Computed properties of TiAuTl2 (P4/mmm)

This crystal was modelled from TiAuIn2 (P4/mmm) by replacing In by Tl.

We optimised the atoms and lattice with plane-wave r2SCAN in VASP, keeping the symmetry. We then ran the hybrid HSE06 (VASP) and RPA@r2SCAN (VASP) on the result. For comparison we relaxed it with PBEsol (GPAW).

Computing times, on virtual CPUs of a shared Intel Xeon server
Method | k-points | One run
r2SCAN (VASP) | 8×8×9 | not given
r2SCAN (GPAW) | 8×8×9 | 2.5 min on 4 CPUs
PBEsol (GPAW) | 8×8×9 | 84 s on 2 CPUs
SCAN+rVV10 (VASP) | 8×8×9 | not given
LAK (VASP) | 8×8×9 | not given
HSE06 (VASP) | 8×8×8 | not given
RPA@r2SCAN (VASP) | n/a | not given
PBEsol+DMFT (w2dynamics) | 12×10×10 | not given
One run is the wall time to compute the 4-atom cell from scratch, at fixed geometry with those k-points, plus any analysis of its bands, orbitals and charges, which differs between methods. HSE06 (VASP) takes its exact exchange from every second k-point along each axis. The RPA's time for a cell covers about twenty starts of its program, on the primitive cell and several k-meshes, which count as one run. DMFT's k-points and times are for primitive cells, which can have fewer atoms, and one run covers its bands and all the iterations of its loop.

A machine-learned potential finds that this structure, once disturbed, distorts and gains at least 17 meV per atom. The RPA's numerical error is about 5 meV per atom in a crystal with a clear gap and 15 in one without, or at times three times that, so it doesn't resolve smaller differences. The Fermi velocity is from interpolated bands, which at times puts it 10 to 20% too low. HSE06 tends to make a metal's bands too wide and its moments too large, so a GGA is often nearer to measurement. The density of states is a broadened average over interpolated bands, and can be 20% or more from the value at the Fermi level itself.

Tetragonal, P4/mmm (No. 123), with a = 4.444 Å, c = 4.159 Å
Ti 1a (0, 0, 0)
Tl 2e (0, 1/2, 1/2)
Au 1c (1/2, 1/2, 0)

At 0 K, the machine-learned potential MACE-MPA-0 finds a vibration that is very soft or unstable. In r2SCAN it is unstable against its elements.

Property | r2SCAN | HSE06 | PBEsol | RPA@r2SCAN
Formation energy (eV/atom) | 0.065 | n/a | −0.006 | 0.034
Volume per atom (Å³) | 20.54 | n/a | 19.86 | n/a
Density of states at E_F (states/eV per atom) | 0.56 | 0.40 | 0.55 | n/a
Mean Fermi velocity (10⁵ m/s) | 4.3 | 6.2 | 4.3 | n/a

It has no band gap in r2SCAN, and the states at the Fermi level are mainly Ti d. It has none in HSE06 either. LAK in the program VASP disagrees on the formation energy, giving 0.300 eV/atom. Dynamical mean-field theory (PBEsol+DMFT in w2dynamics; U = 3.7 eV and J = 0.57 eV on Ti d) describes the paramagnet at 600 K. Such results depend on U and J. The paramagnet is a Fermi liquid. It has a mass enhancement of 1.3 and no large unscreened d moment.